Trigonal Ga3Al4As7 from first principles

The starting structure is that of AlAs (F-43m), with 3/7 of the Al replaced by Ga in one ordered arrangement.

We optimised the atoms and lattice with plane-wave PBE in VASP, keeping the symmetry. We then ran the hybrid HSE06 (VASP) on the result. For comparison we relaxed it with the machine-learned potential PET-OMAD-S+D3(BJ).

Computing times, on virtual CPUs of a shared server
Method | k-points | One run
PBE (VASP) | 7×7×1 | 3 min on 1 CPU
r2SCAN+rVV10 (VASP) | 7×7×1 | 36 min on 2 CPUs
HSE06 (VASP) | 4×4×1 | 4.5 min on 8 CPUs
PET-OMAD-S+D3(BJ) | n/a | under 1 s on 1 CPU
One run is the wall time to compute the 14-atom cell from scratch, at fixed geometry with those k-points, plus any analysis of its bands, orbitals and charges, which differs between methods.

Property | Method and value
Band gap (eV) | PBE gives 0.78, HSE06 gives 1.65
Formation energy (eV/atom) | PBE gives −0.426, PET-OMAD-S+D3(BJ) gives −0.317
Volume per atom (Å³) | PBE gives 23.62, PET-OMAD-S+D3(BJ) gives 22.15
Bulk modulus (GPa) | PET-OMAD-S+D3(BJ) gives 71
Harmonic-mean electron mass (m_e) | PBE gives 0.058
Harmonic-mean hole mass (m_e) | PBE gives 0.15

In PBE the gap is direct; the valence edge is mainly As p; the conduction edge is mainly Ga s and As s.

At 0 K, PBE finds no imaginary vibration at the zone centre.

The crystal is trigonal (R3m). Its primitive cell in POSCAR format:
Ga3Al4As7
1.0
-2.0296 -3.5154 0
-2.0296 3.5154 0
2.0296 -1.1718 -23.1786
Al Ga As
4 3 7
Direct
0 0.9999 0.9999
0.143 0.2859 0.4289
0.5715 0.1431 0.7146
0.2857 0.5714 0.8571
0.7142 0.4284 0.1426
0.4286 0.8571 0.2857
0.8572 0.7143 0.5715
0.6784 0.3567 0.0351
0.3928 0.7857 0.1785
0.1073 0.2146 0.3218
0.8213 0.6427 0.464
0.5359 0.0717 0.6076
0.25 0.5 0.75
0.9642 0.9284 0.8927

Al has 4 As at 2.48 Å; Ga has 4 As at 2.48 to 2.49 Å.